Relaxed structures: HfVGe

Films of HfVGe with (100) faces were cut to different thicknesses. Each has the bulk's composition, and bare surfaces. The in-plane lattice was held at the bulk's, and all atoms relaxed.

The (100) surface of HfVGe (P4/nmm), 3.7 Å film, relaxed in r2SCAN:
6
Lattice="3.6823 0 0 0 7.2551 0 0 0 14.8281" pbc="T T F"
Ge 1.841 5.472 6.339
V 0 7.226 6.595
Hf 1.841 2.564 6.733
Hf 0 4.691 8.095
V 1.841 0.029 8.233
Ge 0 1.783 8.489

The (100) surface of HfVGe (P4/nmm), 3.7 Å film, relaxed in PBEsol:
6
Lattice="3.6563 0 0 0 7.2099 0 0 0 14.8281" pbc="T T F"
Ge 1.828 5.451 6.311
V 0 0.011 6.601
Hf 1.828 2.558 6.75
Hf 0 4.651 8.078
V 1.828 7.199 8.227
Ge 0 1.759 8.517

The (100) surface of HfVGe (P4/nmm), 7.3 Å film, relaxed in r2SCAN:
12
Lattice="3.6823 0 0 0 7.2551 0 0 0 18.4844" pbc="T T F"
Ge 1.841 5.503 6.354
Hf 1.841 2.547 6.578
V 0 7.251 6.644
Hf 0 4.661 8.224
V 1.841 0.05 8.344
Ge 0 1.873 8.392
Ge 1.841 5.382 10.092
V 0 7.205 10.14
Hf 1.841 2.595 10.26
V 1.841 0.004 11.84
Hf 0 4.708 11.907
Ge 0 1.752 12.131

The (100) surface of HfVGe (P4/nmm), 7.3 Å film, relaxed in PBEsol:
12
Lattice="3.6563 0 0 0 7.2099 0 0 0 18.4844" pbc="T T F"
Ge 1.828 5.486 6.36
Hf 1.828 2.54 6.601
V 0 0.03 6.67
Hf 0 4.625 8.221
V 1.828 0.052 8.359
Ge 0 1.87 8.41
Ge 1.828 5.34 10.074
V 0 7.158 10.125
Hf 1.828 2.584 10.263
V 1.828 7.18 11.814
Hf 0 4.67 11.883
Ge 0 1.724 12.124

The (100) surface of HfVGe (P4/nmm), 11.0 Å film, relaxed in r2SCAN:
18
Lattice="3.6823 0 0 0 7.2551 0 0 0 22.1407" pbc="T T F"
Ge 1.841 5.485 6.347
V 0 0.011 6.597
Hf 1.841 2.569 6.555
Hf 0 4.653 8.246
V 1.841 0.029 8.315
Ge 0 1.85 8.352
Ge 1.841 5.439 10.118
Hf 1.841 2.624 10.177
V 0 7.25 10.164
V 1.841 0.006 11.977
Ge 0 1.816 12.022
Hf 0 4.631 11.964
Ge 1.841 5.405 13.789
V 0 7.226 13.826
Hf 1.841 2.602 13.895
V 1.841 7.244 15.544
Hf 0 4.687 15.586
Ge 0 1.77 15.793

The (100) surface of HfVGe (P4/nmm), 11.0 Å film, relaxed in PBEsol:
18
Lattice="3.6563 0 0 0 7.2099 0 0 0 22.1407" pbc="T T F"
Ge 1.828 5.467 6.371
V 0 0.037 6.638
Hf 1.828 2.567 6.596
V 1.828 0.033 8.346
Hf 0 4.623 8.261
Ge 0 1.845 8.381
Ge 1.828 5.399 10.123
Hf 1.828 2.613 10.188
V 0 7.203 10.175
V 1.828 0.007 11.966
Ge 0 1.811 12.017
Hf 0 4.597 11.952
Ge 1.828 5.365 13.76
V 0 7.177 13.794
Hf 1.828 2.587 13.88
Hf 0 4.643 15.544
V 1.828 7.173 15.503
Ge 0 1.743 15.77

The (100) surface of HfVGe (P4/nmm), 14.6 Å film, relaxed in r2SCAN:
24
Lattice="3.6823 0 0 0 7.2551 0 0 0 25.797" pbc="T T F"
Ge 1.841 5.483 6.329
Hf 1.841 2.574 6.539
V 0 0.01 6.588
Hf 0 4.655 8.231
V 1.841 0.03 8.299
Ge 0 1.855 8.336
Ge 1.841 5.439 10.11
V 0 7.249 10.133
Hf 1.841 2.635 10.157
V 1.841 0 11.964
Ge 0 1.802 11.987
Hf 0 4.638 11.968
V 0 0 13.833
Hf 1.841 2.617 13.829
Ge 1.841 5.453 13.81
Hf 0 4.62 15.64
V 1.841 0.006 15.664
Ge 0 1.816 15.687
Ge 1.841 5.4 17.461
V 0 7.225 17.498
Hf 1.841 2.6 17.566
V 1.841 7.245 19.209
Hf 0 4.681 19.258
Ge 0 1.772 19.468

The (100) surface of HfVGe (P4/nmm), 14.6 Å film, relaxed in PBEsol:
24
Lattice="3.6563 0 0 0 7.2099 0 0 0 25.797" pbc="T T F"
Ge 1.828 5.468 6.368
V 0 0.038 6.639
Hf 1.828 2.574 6.596
V 1.828 0.034 8.342
Hf 0 4.626 8.26
Ge 0 1.85 8.378
Ge 1.828 5.4 10.13
Hf 1.828 2.623 10.182
V 0 7.202 10.156
V 1.828 0.001 11.969
Ge 0 1.794 11.995
Hf 0 4.608 11.974
Hf 1.828 2.602 13.823
Ge 1.828 5.416 13.802
V 0 7.209 13.828
V 1.828 0.008 15.641
Hf 0 4.586 15.614
Ge 0 1.81 15.667
Ge 1.828 5.36 17.419
Hf 1.828 2.583 17.537
V 0 7.176 17.455
Hf 0 4.636 19.201
V 1.828 7.172 19.158
Ge 0 1.742 19.429
